Relaxed structures: LiMgBi

In LiMgBi, every Mg atom was replaced by Cu, Cd or Sn. Each began in the structure of LiMgBi, and the atoms and the lattice relaxed within its symmetry.

LiMgBi (F-43m), relaxed in optB88-vdW (VASP):
{"group": "F-43m", "cell": {"a": 6.813}, "sites": [["Bi", "4c", 0.25, 0.25, 0.25], ["Li", "4a", 0, 0, 0], ["Mg", "4b", 0, 0, 0.5]]}

LiMgBi (F-43m), relaxed in vdW-DF-cx (SIESTA):
{"group": "F-43m", "cell": {"a": 6.822}, "sites": [["Bi", "4c", 0.25, 0.25, 0.25], ["Li", "4a", 0, 0, 0], ["Mg", "4b", 0, 0, 0.5]]}

LiCuBi (F-43m), relaxed in vdW-DF-cx (SIESTA):
{"group": "F-43m", "cell": {"a": 6.316}, "sites": [["Bi", "4c", 0.25, 0.25, 0.25], ["Cu", "4b", 0, 0, 0.5], ["Li", "4a", 0, 0, 0]]}

LiCdBi (F-43m), relaxed in vdW-DF-cx (SIESTA):
{"group": "F-43m", "cell": {"a": 6.815}, "sites": [["Bi", "4c", 0.25, 0.25, 0.25], ["Cd", "4b", 0, 0, 0.5], ["Li", "4a", 0, 0, 0]]}

LiSnBi (F-43m), unstable to distortion according to a learned potential, relaxed in optB88-vdW (VASP):
{"group": "F-43m", "cell": {"a": 7.29}, "sites": [["Bi", "4c", 0.25, 0.25, 0.25], ["Li", "4a", 0, 0, 0], ["Sn", "4b", 0, 0, 0.5]]}

LiSnBi (F-43m), unstable to distortion according to a learned potential, relaxed in vdW-DF-cx (SIESTA):
{"group": "F-43m", "cell": {"a": 7.258}, "sites": [["Bi", "4c", 0.25, 0.25, 0.25], ["Li", "4a", 0, 0, 0], ["Sn", "4b", 0, 0, 0.5]]}

LiCdBi (F-43m), held on the lattice of LiMgBi, relaxed in PBEsol (GPAW):
{"group": "F-43m", "cell": {"a": 6.755}, "sites": [["Bi", "4c", 0.25, 0.25, 0.25], ["Cd", "4b", 0, 0, 0.5], ["Li", "4a", 0, 0, 0]]}

LiCdBi (F-43m), held on the lattice of LiMgBi, relaxed in vdW-DF-cx (SIESTA):
{"group": "F-43m", "cell": {"a": 6.822}, "sites": [["Bi", "4c", 0.25, 0.25, 0.25], ["Cd", "4b", 0, 0, 0.5], ["Li", "4a", 0, 0, 0]]}
